Pd6SeS (Amm2)

Pd6SeS was derived from Pd3S (Cmcm) by making a 1 + 1 superlattice of S and Se (001) planes.

How was it computed?
The geometry is from r2SCAN (our DFT code, 500 eV cutoff) under symmetry constraints. Values from the hybrid HSE06 (our DFT code) and PBEsol (our DFT code) follow a separate relaxation.

Computing times, on virtual CPUs of a shared AMD EPYC server
Method | k-points | One run
r2SCAN (our DFT code) | 8×8×6 | 2.6 min on 1 CPU
r2SCAN (VASP) | 8×8×6 | not given
PBEsol (our DFT code) | 8×8×6 | 83 s on 1 CPU
TASK (VASP) | 8×8×6 | not given
r2SCAN+SOC (our DFT code) | 8×8×6 | 3.1 min on 2 CPUs
HSE06 (our DFT code) | 8×8×6 | 1.7 min on 8 CPUs
HISS (our DFT code) | 8×8×6 | 1.9 min on 8 CPUs
One run is the wall time to compute the 8-atom cell from scratch, at fixed geometry with those k-points, plus any analysis of its bands, orbitals and charges, which differs between methods.

The formation energy's elemental references include the S8 molecule. HSE06 tends to make a metal's bands too wide and its moments too large, so a GGA is often nearer to measurement. The density of states is a broadened average over interpolated bands, and can be 20% or more from the value at the Fermi level itself. The k-mesh alone can make changes of about 3% in the density of states, so its trend here is hardly resolved.

What does the calculation predict?
Method | Formation energy (eV/atom) | Volume per atom (Å³) | Density of states within 0.4 eV of E_F (states/eV per atom)
r2SCAN | −0.236 | 16.27 | 0.50
HSE06 | −0.368 | 16.12 | 0.29
PBEsol | −0.215 | 15.55 | 0.57

It has no band gap in r2SCAN, and the states at the Fermi level are mainly Pd d. It has none in HSE06 or HISS either.

What is known of its stability?
At 0 K, PBEsol finds no imaginary vibration at the zone centre, though the machine-learned potential PET-MAD-S 1.6 finds a vibration that is very soft or unstable.

Where are the atoms?
The crystal is orthorhombic (Amm2). Its primitive cell in JSON:
{"lattice_angstrom": [[4.6502, -0.023, 0.0], [-1.4432, 4.4207, 0.0], [0.0, 0.0, 6.3431]], "species": ["Se", "S", "Pd", "Pd", "Pd", "Pd", "Pd", "Pd"], "fractional": [[0.6855, 0.6855, 0.25], [0.3246, 0.3246, 0.75], [0.0094, 0.0094, 0.9921], [0.0094, 0.0094, 0.5079], [0.5197, 0.1324, 0.25], [0.4636, 0.8554, 0.75], [0.8554, 0.4636, 0.75], [0.1324, 0.5197, 0.25]]}